Trigonal B2Al4Sb5As from first principles

This crystal was derived from Ga2Al4P5As (P3m1; itself made from AlP by substitution) by replacing Ga by B, then replacing P by Sb.

How was it computed?
The geometry is from r2SCAN (our DFT code, 500 eV cutoff) under symmetry constraints. Values from the hybrid HSE06 (our DFT code) and PBEsol (our DFT code) follow a separate relaxation.

Computing times, on virtual CPUs of a shared AMD EPYC server
Method | k-points | One run
r2SCAN (our DFT code) | 7×7×1 | 33 s on 1 CPU
r2SCAN (VASP) | 7×7×1 | not given
PBEsol (our DFT code) | 7×7×1 | 40 s on 1 CPU
r2SCAN+D3(BJ) (GPAW) | 7×7×1 | not given
B3PW91 (PySCF) | 4×4×1 | not given
HSE06 (our DFT code) | 7×7×1 | 77 s on 2 CPUs
One run is the wall time to compute the 12-atom cell from scratch, at fixed geometry with those k-points, plus any analysis of its bands, orbitals and charges, which differs between methods.

Spin-orbit coupling is left out of the properties listed below, though the crystal holds Sb.

Where are the atoms?
The crystal is trigonal (P3m1). Its primitive cell in extended XYZ format, in Å:
12
Lattice="-2.0441 3.5405 0 -2.0441 -3.5405 0 0 0 20.4192" pbc="T T T"
Al -2.044 -1.18 3.199
Al -2.044 1.18 6.898
Al 0 0 10.6
Al -2.044 1.18 16.895
Sb -2.044 -1.18 0.523
Sb -2.044 1.18 4.249
Sb 0 0 7.945
Sb -2.044 1.18 14.224
Sb 0 0 17.946
B 0 0 20.235
B -2.044 -1.18 13.501
As -2.044 -1.18 11.405

What does the calculation predict?
Band gap (eV): r2SCAN gives 0.05, HSE06 gives 0.41, PBEsol gives 0.00
Formation energy (eV/atom): r2SCAN gives 0.033, HSE06 gives 0.028, PBEsol gives 0.148
Volume per atom (Å³): r2SCAN gives 24.63, HSE06 gives 24.41, PBEsol gives 24.29
Bulk modulus (GPa): HSE06 gives 68, PBEsol gives 64

The r2SCAN gap is so narrow that the bands may be crossed or inverted. The hybrid B3PW91 in the program PySCF disagrees on the band gap, giving 0.91 eV. LMBJ in the program VASP has no result, as it failed a test of convergence.

What is known of its stability?
At 0 K, r2SCAN finds no imaginary vibration at the zone centre. In r2SCAN it is unstable against its elements.